Nb2Rh2InSb (I-42d)

The starting structure is a calculated one from the Open Quantum Materials Database.

Method
We optimised the atoms and lattice with plane-wave r2SCAN in VASP, keeping the symmetry. We then ran the hybrid HSE06 (VASP) on the result. For comparison we relaxed it with PBEsol (GPAW) and the machine-learned potential PET-OMAD-S.

Computing times, on virtual CPUs of a shared AMD EPYC server
Method | k-points | One run
r2SCAN (VASP) | 6×6×6 | not given
r2SCAN (GPAW) | 6×6×6 | 17 min on 8 CPUs
PBEsol (GPAW) | 6×6×6 | 6.2 min on 8 CPUs
MGGAC (VASP) | 6×6×6 | not given
HSE06 (VASP) | 3×3×3 | not given
sX-LDA (VASP) | 3×3×3 | not given
PET-OMAD-S | n/a | under 1 s on 1 CPU
One run is the wall time to compute the 12-atom cell from scratch, at fixed geometry with those k-points, plus any analysis of its bands, orbitals and charges, which differs between methods. Semilocal runs correct the energies, forces and stresses of HSE06 (VASP) and sX-LDA (VASP) for a coarse k-mesh, and a single run's time leaves them out.

Spin-orbit coupling is left out of the properties listed below, though the crystal holds Sb. The HSE06 k-mesh is coarse, which can put its gap about 0.1 eV off.

Structure
The crystal is tetragonal (I-42d). Its primitive cell in POSCAR format:
Nb2Rh2InSb
1.0
-3.081 -3.081 6.1739
3.081 3.081 6.1739
-3.081 3.081 -6.1739
Nb Rh In Sb
4 4 2 2
Direct
0.4967 0.9967 0.5
0.0033 0.5033 0.5
0.7533 0.7533 0
0.2467 0.2467 0
0.125 0.6155 0.9905
0.3845 0.375 0.5095
0.625 0.1345 0.0095
0.8655 0.875 0.4905
0.25 0.75 0.5
0 0 0
0.75 0.25 0.5
0.5 0.5 0

Properties
Property | Method and value
Band gap (eV) | r2SCAN gives 0.48, HSE06 gives 0.89, PBEsol gives 0.28
Formation energy (eV/atom) | r2SCAN gives −0.538, PBEsol gives −0.430, PET-OMAD-S gives −0.420
Volume per atom (Å³) | r2SCAN gives 19.53, PBEsol gives 19.14, PET-OMAD-S gives 19.13
Bulk modulus (GPa) | PET-OMAD-S gives 154
Harmonic-mean hole mass (m_e) | r2SCAN gives 0.29

In r2SCAN the gap is direct; the conduction edge is mainly Nb d.

Stability
At 0 K, PET-OMAD-S finds no imaginary vibration at the zone centre.